Relaxed structures from a DFT study of Si on Zr's site in ZrO2 (Pca21)

They can include metastable forms and reference structures, such as a clean host or a free molecule. Learned potentials proposed many of the starting structures, and made any amorphous part.

A periodic cell (O64SiZr31), relaxed in HSE06:
96
Lattice="10.5722 0 0 5.2861 -10.1442 0 5.2861 0 -10.1948" pbc="T T T"
Zr 13.37 -6.247 -10.155
Zr 10.756 -3.907 -10.163
Zr 16.032 -3.889 -10.186
Zr 13.362 -1.215 -10.181
Zr 16.009 -8.914 -10.132
Si 10.846 -8.742 -10.119
Zr 18.686 -6.329 -10.137
Zr 8.132 -1.293 -10.077
O 20.238 -9.833 -9.224
O 14.756 -10.026 -8.904
O 12.071 -5.225 -8.865
O 17.347 -5.244 -8.9
O 9.444 -4.937 -8.88
O 14.691 -4.883 -8.885
O 6.877 -0.207 -8.869
O 12.129 -0.108 -8.881
O 11.272 -7.976 -8.575
O 16.607 -7.89 -8.386
O 13.977 -7.295 -8.406
O 6.095 -2.823 -8.435
O 11.396 -2.808 -8.444
O 8.768 -2.289 -8.375
O 14.024 -2.135 -8.385
O 8.667 -7.249 -8.334
Zr 5.204 -1.097 -7.768
Zr 13.095 -8.967 -7.651
Zr 18.363 -8.891 -7.603
Zr 10.456 -6.287 -7.603
Zr 15.705 -6.239 -7.604
Zr 7.788 -3.914 -7.598
Zr 13.095 -3.831 -7.609
Zr 10.486 -1.196 -7.6
O 9.169 -9.966 -6.47
O 14.431 -9.978 -6.383
O 6.506 -0.16 -6.375
O 6.477 -5.228 -6.338
O 11.769 -5.204 -6.343
O 9.132 -4.925 -6.336
O 14.406 -4.903 -6.339
O 11.802 -0.16 -6.307
O 12.451 -7.882 -5.944
O 12.489 -2.829 -5.859
O 4.575 -2.19 -5.877
O 9.868 -2.21 -5.864
O 7.203 -7.923 -5.84
O 9.838 -7.301 -5.843
O 15.12 -7.296 -5.848
O 7.217 -2.864 -5.845
Zr 10.732 -8.981 -5.105
Zr 16.011 -8.957 -5.068
Zr 13.371 -6.263 -5.077
Zr 5.434 -3.833 -5.07
Zr 8.106 -1.19 -5.087
Zr 13.414 -1.172 -5.094
Zr 8.082 -6.265 -5.048
Zr 10.732 -3.859 -5.04
O 9.373 -9.989 -3.857
O 14.662 -9.971 -3.854
O 6.727 -5.234 -3.785
O 12.026 -5.241 -3.805
O 9.381 -4.941 -3.799
O 14.671 -4.919 -3.79
O 6.723 -0.178 -3.823
O 12.016 -0.19 -3.7
O 3.376 -2.261 -3.359
O 8.688 -2.269 -3.368
O 5.993 -7.892 -3.334
O 11.269 -7.918 -3.349
O 13.929 -7.294 -3.29
O 11.296 -2.869 -3.273
O 6.014 -2.847 -3.292
O 8.599 -7.297 -3.247
Zr 12.994 -8.958 -2.544
Zr 5.114 -6.278 -2.526
Zr 10.391 -6.279 -2.528
Zr 7.772 -3.874 -2.542
Zr 13.04 -3.894 -2.539
Zr 5.066 -1.195 -2.538
Zr 10.357 -1.139 -2.47
Zr 7.646 -8.927 -2.432
O 8.774 -0.134 -1.49
O 8.893 -10.114 -1.281
O 11.747 -5.245 -1.253
O 6.462 -5.276 -1.231
O 3.823 -5.025 -1.234
O 9.107 -4.922 -1.248
O 6.262 -0.111 -1.243
O 6.041 -9.93 -1.148
O 12.465 -7.92 -0.755
O 9.78 -7.339 -0.778
O 7.204 -2.869 -0.773
O 1.895 -2.812 -0.804
O 4.55 -2.304 -0.776
O 4.596 -7.546 -0.661
O 9.851 -2.256 -0.743
O 7.111 -7.935 -0.604

A periodic cell (O64SiZr31), relaxed in DD-RSH-CAM:
96
Lattice="10.5722 0 0 5.2861 -10.1442 0 5.2861 0 -10.1948" pbc="T T T"
Zr 16.032 -3.877 -10.173
Zr 13.37 -1.22 -10.171
Zr 16.02 -8.901 -10.11
Si 10.835 -8.728 -10.126
Zr 13.362 -6.254 -10.14
Zr 18.683 -6.332 -10.112
Zr 10.762 -3.901 -10.141
Zr 8.14 -1.314 -10.059
O 20.281 -9.849 -9.241
O 14.787 -10.049 -8.908
O 12.1 -5.207 -8.854
O 17.371 -5.223 -8.894
O 9.475 -4.961 -8.873
O 14.715 -4.895 -8.875
O 6.913 -0.215 -8.852
O 12.163 -0.082 -8.878
O 11.281 -7.967 -8.594
O 6.121 -2.798 -8.463
O 11.419 -2.788 -8.459
O 16.625 -7.863 -8.398
O 13.99 -7.314 -8.425
O 8.797 -2.318 -8.387
O 14.049 -2.15 -8.412
O 8.678 -7.263 -8.338
Zr 5.215 -1.09 -7.777
Zr 13.098 -8.965 -7.643
Zr 18.357 -8.877 -7.573
Zr 10.46 -6.305 -7.587
Zr 15.701 -6.239 -7.585
Zr 7.791 -3.91 -7.578
Zr 13.105 -3.821 -7.596
Zr 10.493 -1.206 -7.583
O 9.151 -9.982 -6.477
O 14.412 -9.995 -6.384
O 6.486 -0.14 -6.377
O 6.446 -5.204 -6.335
O 11.745 -5.187 -6.336
O 9.106 -4.946 -6.328
O 14.379 -4.921 -6.331
O 11.784 -0.139 -6.298
O 12.433 -7.86 -5.971
O 9.821 -7.324 -5.856
O 15.103 -7.314 -5.863
O 7.208 -2.846 -5.858
O 12.477 -2.805 -5.883
O 4.561 -2.215 -5.898
O 9.858 -2.227 -5.878
O 7.181 -7.901 -5.845
Zr 10.733 -8.98 -5.097
Zr 16.004 -8.948 -5.052
Zr 13.362 -6.269 -5.068
Zr 5.429 -3.823 -5.055
Zr 8.105 -1.195 -5.076
Zr 13.419 -1.176 -5.088
Zr 8.08 -6.266 -5.026
Zr 10.733 -3.854 -5.026
O 9.407 -10.026 -3.873
O 14.686 -9.993 -3.856
O 6.754 -5.214 -3.776
O 12.05 -5.224 -3.802
O 9.405 -4.959 -3.791
O 14.692 -4.936 -3.784
O 6.751 -0.152 -3.829
O 12.032 -0.172 -3.692
O 11.277 -7.898 -3.366
O 3.389 -2.285 -3.381
O 8.7 -2.286 -3.384
O 5.995 -7.876 -3.337
O 8.607 -7.316 -3.259
O 13.936 -7.314 -3.306
O 11.31 -2.853 -3.293
O 6.027 -2.824 -3.307
Zr 12.984 -8.952 -2.534
Zr 5.103 -6.279 -2.509
Zr 10.386 -6.288 -2.507
Zr 7.774 -3.867 -2.528
Zr 13.037 -3.892 -2.527
Zr 5.058 -1.204 -2.525
Zr 10.358 -1.141 -2.468
Zr 7.634 -8.921 -2.41
O 8.751 -0.155 -1.5
O 11.708 -5.217 -1.252
O 3.562 -0.012 -1.295
O 6.014 -9.9 -1.153
O 6.432 -5.261 -1.218
O 3.787 -5.053 -1.233
O 9.073 -4.943 -1.24
O 6.233 -0.079 -1.25
O 12.454 -7.895 -0.77
O 9.766 -7.362 -0.789
O 1.886 -2.799 -0.818
O 7.193 -2.848 -0.784
O 4.54 -2.331 -0.793
O 9.84 -2.271 -0.766
O 4.584 -7.555 -0.667
O 7.092 -7.92 -0.619

A periodic cell (O64SiZr31, charge +4), relaxed in r2SCAN:
96
Lattice="10.5722 0 0 5.2861 -10.1442 0 5.2861 0 -10.1948" pbc="T T T"
Si 10.66 -9.645 -10.182
Zr 16.104 -9.106 -10.175
Zr 10.677 -3.917 -10.192
Zr 13.368 -1.246 -10.18
Zr 18.457 -6.225 -10.089
Zr 13.304 -6.044 -10.058
O 11 -7.982 -9.912
O 20.056 -10.038 -9.014
O 6.605 -0.148 -9.031
O 14.646 -9.961 -8.936
O 17.19 -5.209 -8.898
O 9.244 -4.833 -8.915
O 14.583 -4.841 -8.903
O 12.039 -0.157 -8.906
O 11.902 -5.216 -8.85
O 11.252 -7.893 -8.468
O 16.571 -7.887 -8.475
O 8.648 -7.265 -8.454
O 13.89 -7.233 -8.37
O 5.952 -2.868 -8.393
O 11.221 -2.85 -8.4
O 8.579 -2.116 -8.359
O 13.873 -2.159 -8.345
Zr 13.069 -8.977 -7.694
Zr 18.332 -8.902 -7.621
Zr 15.646 -6.254 -7.615
Zr 10.316 -6.146 -7.623
Zr 7.709 -3.819 -7.637
Zr 12.997 -3.825 -7.589
Zr 5.119 -1.213 -7.602
Zr 10.401 -1.185 -7.601
O 9.121 -9.946 -6.422
O 14.402 -9.913 -6.366
O 6.463 -5.226 -6.374
O 14.369 -4.884 -6.356
O 9.101 -4.846 -6.369
O 6.5 -0.15 -6.409
O 11.753 -0.137 -6.355
O 11.724 -5.214 -6.331
O 12.426 -7.884 -5.985
O 17.726 -7.916 -5.866
O 9.792 -7.264 -5.923
O 15.12 -7.24 -5.792
O 7.169 -2.831 -5.834
O 12.441 -2.83 -5.835
O 4.536 -2.178 -5.812
O 9.824 -2.157 -5.807
Zr 10.724 -8.921 -5.15
Zr 15.983 -8.939 -5.074
Zr 13.321 -6.257 -5.11
Zr 8.063 -6.236 -5.131
Zr 5.419 -3.866 -5.117
Zr 10.707 -3.84 -5.078
Zr 8.061 -1.154 -5.101
Zr 13.352 -1.166 -5.129
O 9.341 -9.96 -3.876
O 14.617 -9.955 -3.798
O 6.696 -5.253 -3.835
O 11.991 -5.239 -3.8
O 9.329 -4.873 -3.831
O 14.615 -4.848 -3.826
O 6.682 -0.161 -3.839
O 11.976 -0.207 -3.808
O 11.348 -7.903 -3.359
O 8.712 -7.302 -3.402
O 13.998 -7.287 -3.273
O 6.002 -2.913 -3.263
O 3.337 -2.199 -3.294
O 6.067 -7.941 -3.198
O 11.287 -2.886 -3.238
O 8.64 -2.174 -3.243
Zr 7.861 -8.997 -2.665
Zr 5.163 -6.188 -2.699
Zr 13.056 -8.945 -2.565
Zr 10.409 -6.209 -2.646
Zr 7.762 -3.874 -2.552
Zr 5.116 -1.208 -2.607
Zr 10.414 -1.164 -2.588
Zr 13.056 -3.89 -2.529
O 9.207 -10.059 -1.324
O 9.132 -4.91 -1.272
O 6.596 -0.267 -1.277
O 14.622 -9.783 -1.173
O 6.452 -5.367 -1.239
O 11.693 -5.278 -1.243
O 3.839 -5.21 -1.249
O 1.199 -0.033 -1.204
O 12.444 -7.925 -0.785
O 8.211 -7.834 -0.849
O 9.638 -7.452 -0.823
O 4.535 -2.3 -0.802
O 7.242 -2.984 -0.666
O 1.931 -2.908 -0.714
O 9.88 -2.106 -0.725
Zr 10.686 -3.854 -0.017
Zr 2.838 -1.213 -0.019
